Relaxed structures: SnTiO3

The crystal structure of SnTiO3 was changed from P4mm to Pmmm or Pm-3m. The composition was held, and the atoms and the lattice relaxed within each structure's symmetry.

SnTiO3 (P4mm), relaxed in WC (ABINIT):
{"group": "P4mm", "cell": {"a": 3.793, "c": 4.487}, "sites": [["O", "1b", 0.5, 0.5, 0.0191], ["O", "2c", 0, 0.5, 0.5246], ["Sn", "1a", 0, 0, 0.838], ["Ti", "1b", 0.5, 0.5, 0.4035]]}

SnTiO3 (P4mm), relaxed in AM05 (SIESTA):
{"group": "P4mm", "cell": {"a": 3.809, "c": 4.533}, "sites": [["O", "1b", 0.5, 0.5, 0.0212], ["O", "2c", 0, 0.5, 0.5227], ["Sn", "1a", 0, 0, 0.8404], ["Ti", "1b", 0.5, 0.5, 0.4029]]}

SnTiO3 (Pm-3m), started as Pmmm, unstable to distortion according to a learned potential, relaxed in AM05 (SIESTA):
{"group": "Pm-3m", "cell": {"a": 3.913}, "sites": [["O", "3c", 0, 0.5, 0.5], ["Sn", "1a", 0, 0, 0], ["Ti", "1b", 0.5, 0.5, 0.5]]}
